Relaxed structures: CoPt9Pd2

In CoPt9Pd2, one Co atom in 4 was replaced by Ni or Ru. All runs used one cell of 48 atoms, in which the atoms and the lattice relaxed.

CoPt9Pd2 (P4/mmm), spin-polarized, not the ground state, relaxed in r2SCAN:
{"group": "P4/mmm", "cell": {"a": 3.903, "c": 11.77}, "sites": [["Co", "1a", 0, 0, 0], ["Pd", "2g", 0, 0, 0.3318], ["Pt", "1c", 0.5, 0.5, 0], ["Pt", "2e", 0, 0.5, 0.5], ["Pt", "2h", 0.5, 0.5, 0.3295], ["Pt", "4i", 0, 0.5, 0.1608]]}

Ni substituting for Co in CoPt9Pd2 (P4/mmm), 1 in 4, spin-polarized, not the ground state, relaxed in r2SCAN:
{"group": "I4/mmm", "cell": {"a": 7.806, "c": 23.51}, "sites": [["Co", "2b", 0, 0, 0.5], ["Co", "4c", 0, 0.5, 0], ["Ni", "2a", 0, 0, 0], ["Pd", "4e", 0, 0, 0.1657], ["Pd", "4e", 0, 0, 0.3339], ["Pd", "8g", 0, 0.5, 0.1656], ["Pt", "8h", 0.2484, 0.2484, 0.5], ["Pt", "16m", 0.25, 0.25, 0.3352], ["Pt", "16n", 0, 0.2493, 0.0799], ["Pt", "16n", 0, 0.2501, 0.4195], ["Pt", "16n", 0, 0.2502, 0.2499]]}

Ru substituting for Co in CoPt9Pd2 (P4/mmm), 1 in 4, spin-polarized, not the ground state, relaxed in r2SCAN:
{"group": "I4/mmm", "cell": {"a": 7.818, "c": 23.543}, "sites": [["Co", "2b", 0, 0, 0.5], ["Co", "4c", 0, 0.5, 0], ["Pd", "4e", 0, 0, 0.1664], ["Pd", "4e", 0, 0, 0.3338], ["Pd", "8g", 0, 0.5, 0.1657], ["Pt", "8h", 0.2497, 0.2497, 0], ["Pt", "16m", 0.2496, 0.2496, 0.3348], ["Pt", "16n", 0, 0.2485, 0.4197], ["Pt", "16n", 0, 0.2501, 0.25], ["Pt", "16n", 0, 0.2516, 0.0811], ["Ru", "2a", 0, 0, 0]]}
